Relaxed structures: Ca5Cu2In

In Ca5Cu2In, one In atom in 4 was replaced by Mg, Zn or Ga. All runs used one cell of 32 atoms, in which the atoms and the lattice relaxed.

Ca5Cu2In (Fmmm), relaxed in PBEsol (our DFT code):
{"group": "Fmmm", "cell": {"a": 11.035, "b": 11.059, "c": 14.5}, "sites": [["Ca", "8e", 0.25, 0.25, 0], ["Ca", "16m", 0, 0.1712, 0.1397], ["Ca", "16n", 0.1715, 0, 0.3603], ["Cu", "8g", 0.1111, 0, 0], ["Cu", "8h", 0, 0.1109, 0.5], ["In", "8f", 0.25, 0.25, 0.25]]}

Ca5Cu2In (Fmmm), relaxed in GAM (VASP):
{"group": "Fmmm", "cell": {"a": 11.577, "b": 11.591, "c": 14.526}, "sites": [["Ca", "8e", 0.25, 0.25, 0], ["Ca", "16m", 0, 0.1619, 0.3564], ["Ca", "16n", 0.1619, 0, 0.1436], ["Cu", "8g", 0.1255, 0, 0.5], ["Cu", "8h", 0, 0.1258, 0], ["In", "8f", 0.25, 0.25, 0.25]]}

Ca5Cu2In (Fmmm), relaxed in HSE06 (our DFT code):
{"group": "Fmmm", "cell": {"a": 11.3, "b": 11.301, "c": 14.885}, "sites": [["Ca", "8e", 0.25, 0.25, 0], ["Ca", "16m", 0, 0.1722, 0.359], ["Ca", "16n", 0.1719, 0, 0.1411], ["Cu", "8g", 0.1107, 0, 0.5], ["Cu", "8h", 0, 0.111, 0], ["In", "8f", 0.25, 0.25, 0.25]]}

Mg substituting for In in Ca5Cu2In (Fmmm), 1 in 4, relaxed in PBEsol (our DFT code):
{"group": "C222", "cell": {"a": 11.091, "b": 14.497, "c": 11.107}, "sites": [["Ca", "4g", 0, 0.251, 0], ["Ca", "4h", 0, 0.2534, 0.5], ["Ca", "8l", 0.0797, 0.1126, 0.2545], ["Ca", "8l", 0.0802, 0.3903, 0.2495], ["Ca", "8l", 0.2458, 0.388, 0.9199], ["Ca", "8l", 0.2491, 0.1103, 0.5801], ["Cu", "4k", 0.25, 0.25, 0.139], ["Cu", "4k", 0.25, 0.25, 0.3618], ["Cu", "8l", 0.1384, 0.2493, 0.7502], ["In", "2b", 0, 0.5, 0], ["In", "2c", 0, 0.5, 0.5], ["In", "2d", 0, 0, 0.5], ["Mg", "2a", 0, 0, 0]]}

Mg substituting for In in Ca5Cu2In (Fmmm), 1 in 4, relaxed in GAM (VASP):
{"group": "C222", "cell": {"a": 11.574, "b": 14.54, "c": 11.576}, "sites": [["Ca", "4g", 0, 0.2509, 0], ["Ca", "4h", 0, 0.2501, 0.5], ["Ca", "8l", 0.0873, 0.1065, 0.2492], ["Ca", "8l", 0.0885, 0.3938, 0.2501], ["Ca", "8l", 0.2488, 0.1063, 0.9122], ["Ca", "8l", 0.2497, 0.1064, 0.5883], ["Cu", "4k", 0.25, 0.25, 0.1246], ["Cu", "4k", 0.25, 0.25, 0.3754], ["Cu", "8l", 0.1245, 0.2506, 0.7501], ["In", "2b", 0, 0.5, 0], ["In", "2c", 0, 0.5, 0.5], ["In", "2d", 0, 0, 0.5], ["Mg", "2a", 0, 0, 0]]}

Mg substituting for In in Ca5Cu2In (Fmmm), 1 in 4, relaxed in r2SCAN (our DFT code):
{"group": "C222", "cell": {"a": 11.225, "b": 14.729, "c": 11.232}, "sites": [["Ca", "4g", 0, 0.2508, 0], ["Ca", "4h", 0, 0.2546, 0.5], ["Ca", "8l", 0.0783, 0.1127, 0.2547], ["Ca", "8l", 0.0793, 0.3909, 0.2493], ["Ca", "8l", 0.2458, 0.3882, 0.9215], ["Ca", "8l", 0.2486, 0.1101, 0.5793], ["Cu", "4k", 0.25, 0.25, 0.1416], ["Cu", "4k", 0.25, 0.25, 0.3595], ["Cu", "8l", 0.1409, 0.2495, 0.7504], ["In", "2b", 0, 0.5, 0], ["In", "2c", 0, 0.5, 0.5], ["In", "2d", 0, 0, 0.5], ["Mg", "2a", 0, 0, 0]]}

Mg substituting for In in Ca5Cu2In (Fmmm), 1 in 4, relaxed in HSE06 (our DFT code):
{"group": "C222", "cell": {"a": 11.372, "b": 14.84, "c": 11.372}, "sites": [["Ca", "4g", 0, 0.2507, 0], ["Ca", "4h", 0, 0.2547, 0.5], ["Ca", "8l", 0.0789, 0.1112, 0.2545], ["Ca", "8l", 0.0799, 0.3921, 0.2491], ["Ca", "8l", 0.2459, 0.3897, 0.9209], ["Ca", "8l", 0.2485, 0.1088, 0.5799], ["Cu", "4k", 0.25, 0.25, 0.1392], ["Cu", "4k", 0.25, 0.25, 0.3618], ["Cu", "8l", 0.1384, 0.2495, 0.7504], ["In", "2b", 0, 0.5, 0], ["In", "2c", 0, 0.5, 0.5], ["In", "2d", 0, 0, 0.5], ["Mg", "2a", 0, 0, 0]]}

Zn substituting for In in Ca5Cu2In (Fmmm), 1 in 4, relaxed in PBEsol (our DFT code):
{"group": "C222", "cell": {"a": 11.011, "b": 14.428, "c": 11.031}, "sites": [["Ca", "4g", 0, 0.2553, 0], ["Ca", "4h", 0, 0.2493, 0.5], ["Ca", "8l", 0.0775, 0.1099, 0.246], ["Ca", "8l", 0.0803, 0.3907, 0.2507], ["Ca", "8l", 0.2454, 0.1091, 0.9223], ["Ca", "8l", 0.2498, 0.39, 0.5804], ["Cu", "4k", 0.25, 0.25, 0.1381], ["Cu", "4k", 0.25, 0.25, 0.3608], ["Cu", "8l", 0.1385, 0.2501, 0.7518], ["In", "2b", 0, 0.5, 0], ["In", "2c", 0, 0.5, 0.5], ["In", "2d", 0, 0, 0.5], ["Zn", "2a", 0, 0, 0]]}

Zn substituting for In in Ca5Cu2In (Fmmm), 1 in 4, relaxed in GAM (VASP):
{"group": "C222", "cell": {"a": 11.53, "b": 14.549, "c": 11.525}, "sites": [["Ca", "4g", 0, 0.2527, 0], ["Ca", "4h", 0, 0.2501, 0.5], ["Ca", "8l", 0.0854, 0.1062, 0.2461], ["Ca", "8l", 0.0895, 0.3944, 0.2502], ["Ca", "8l", 0.2453, 0.1056, 0.9136], ["Ca", "8l", 0.2494, 0.1063, 0.5886], ["Cu", "4k", 0.25, 0.25, 0.1247], ["Cu", "4k", 0.25, 0.25, 0.3746], ["Cu", "8l", 0.125, 0.2519, 0.7507], ["In", "2b", 0, 0.5, 0], ["In", "2c", 0, 0.5, 0.5], ["In", "2d", 0, 0, 0.5], ["Zn", "2a", 0, 0, 0]]}

Zn substituting for In in Ca5Cu2In (Fmmm), 1 in 4, relaxed in r2SCAN (our DFT code):
{"group": "C222", "cell": {"a": 11.139, "b": 14.666, "c": 11.151}, "sites": [["Ca", "4g", 0, 0.2556, 0], ["Ca", "4h", 0, 0.2496, 0.5], ["Ca", "8l", 0.0762, 0.1099, 0.2462], ["Ca", "8l", 0.0791, 0.391, 0.2507], ["Ca", "8l", 0.2455, 0.109, 0.9238], ["Ca", "8l", 0.25, 0.3902, 0.5794], ["Cu", "4k", 0.25, 0.25, 0.1406], ["Cu", "4k", 0.25, 0.25, 0.3586], ["Cu", "8l", 0.1408, 0.2501, 0.752], ["In", "2b", 0, 0.5, 0], ["In", "2c", 0, 0.5, 0.5], ["In", "2d", 0, 0, 0.5], ["Zn", "2a", 0, 0, 0]]}

Zn substituting for In in Ca5Cu2In (Fmmm), 1 in 4, relaxed in HSE06 (our DFT code):
{"group": "C222", "cell": {"a": 11.29, "b": 14.804, "c": 11.296}, "sites": [["Ca", "4g", 0, 0.2551, 0], ["Ca", "4h", 0, 0.2504, 0.5], ["Ca", "8l", 0.077, 0.109, 0.2469], ["Ca", "8l", 0.0799, 0.3923, 0.2505], ["Ca", "8l", 0.2463, 0.1081, 0.9229], ["Ca", "8l", 0.2498, 0.1086, 0.5801], ["Cu", "4k", 0.25, 0.25, 0.1383], ["Cu", "4k", 0.25, 0.25, 0.361], ["Cu", "8l", 0.1384, 0.2502, 0.7516], ["In", "2b", 0, 0.5, 0], ["In", "2c", 0, 0.5, 0.5], ["In", "2d", 0, 0, 0.5], ["Zn", "2a", 0, 0, 0]]}

Ga substituting for In in Ca5Cu2In (Fmmm), 1 in 4, relaxed in PBEsol (our DFT code):
{"group": "C222", "cell": {"a": 10.982, "b": 14.487, "c": 11.002}, "sites": [["Ca", "4g", 0, 0.254, 0], ["Ca", "4h", 0, 0.2477, 0.5], ["Ca", "8l", 0.0771, 0.109, 0.2448], ["Ca", "8l", 0.079, 0.39, 0.2509], ["Ca", "8l", 0.2445, 0.1087, 0.9226], ["Ca", "8l", 0.2494, 0.3898, 0.5792], ["Cu", "4k", 0.25, 0.25, 0.1384], ["Cu", "4k", 0.25, 0.25, 0.3604], ["Cu", "8l", 0.1388, 0.2504, 0.7512], ["Ga", "2a", 0, 0, 0], ["In", "2b", 0, 0.5, 0], ["In", "2c", 0, 0.5, 0.5], ["In", "2d", 0, 0, 0.5]]}

Ga substituting for In in Ca5Cu2In (Fmmm), 1 in 4, relaxed in GAM (VASP):
{"group": "C222", "cell": {"a": 11.538, "b": 14.523, "c": 11.52}, "sites": [["Ca", "4g", 0, 0.2511, 0], ["Ca", "4h", 0, 0.2495, 0.5], ["Ca", "8l", 0.086, 0.1055, 0.2459], ["Ca", "8l", 0.0889, 0.3941, 0.2501], ["Ca", "8l", 0.2456, 0.1052, 0.9135], ["Ca", "8l", 0.2497, 0.1063, 0.5883], ["Cu", "4k", 0.25, 0.25, 0.1246], ["Cu", "4k", 0.25, 0.25, 0.3744], ["Cu", "8l", 0.1249, 0.2515, 0.7508], ["Ga", "2a", 0, 0, 0], ["In", "2b", 0, 0.5, 0], ["In", "2c", 0, 0.5, 0.5], ["In", "2d", 0, 0, 0.5]]}

Ga substituting for In in Ca5Cu2In (Fmmm), 1 in 4, relaxed in r2SCAN (our DFT code):
{"group": "C222", "cell": {"a": 11.107, "b": 14.725, "c": 11.118}, "sites": [["Ca", "4g", 0, 0.2546, 0], ["Ca", "4h", 0, 0.2473, 0.5], ["Ca", "8l", 0.0756, 0.1089, 0.2446], ["Ca", "8l", 0.0775, 0.3901, 0.2511], ["Ca", "8l", 0.2442, 0.1086, 0.9241], ["Ca", "8l", 0.2492, 0.3899, 0.5777], ["Cu", "4k", 0.25, 0.25, 0.1407], ["Cu", "4k", 0.25, 0.25, 0.3581], ["Cu", "8l", 0.1411, 0.2503, 0.7512], ["Ga", "2a", 0, 0, 0], ["In", "2b", 0, 0.5, 0], ["In", "2c", 0, 0.5, 0.5], ["In", "2d", 0, 0, 0.5]]}

Ga substituting for In in Ca5Cu2In (Fmmm), 1 in 4, relaxed in HSE06 (our DFT code):
{"group": "C222", "cell": {"a": 11.246, "b": 14.882, "c": 11.242}, "sites": [["Ca", "4g", 0, 0.2549, 0], ["Ca", "4h", 0, 0.2474, 0.5], ["Ca", "8l", 0.0763, 0.1079, 0.2446], ["Ca", "8l", 0.0784, 0.3914, 0.2511], ["Ca", "8l", 0.2443, 0.1075, 0.9233], ["Ca", "8l", 0.2492, 0.3912, 0.5785], ["Cu", "4k", 0.25, 0.25, 0.1385], ["Cu", "4k", 0.25, 0.25, 0.3605], ["Cu", "8l", 0.1387, 0.2504, 0.7511], ["Ga", "2a", 0, 0, 0], ["In", "2b", 0, 0.5, 0], ["In", "2c", 0, 0.5, 0.5], ["In", "2d", 0, 0, 0.5]]}
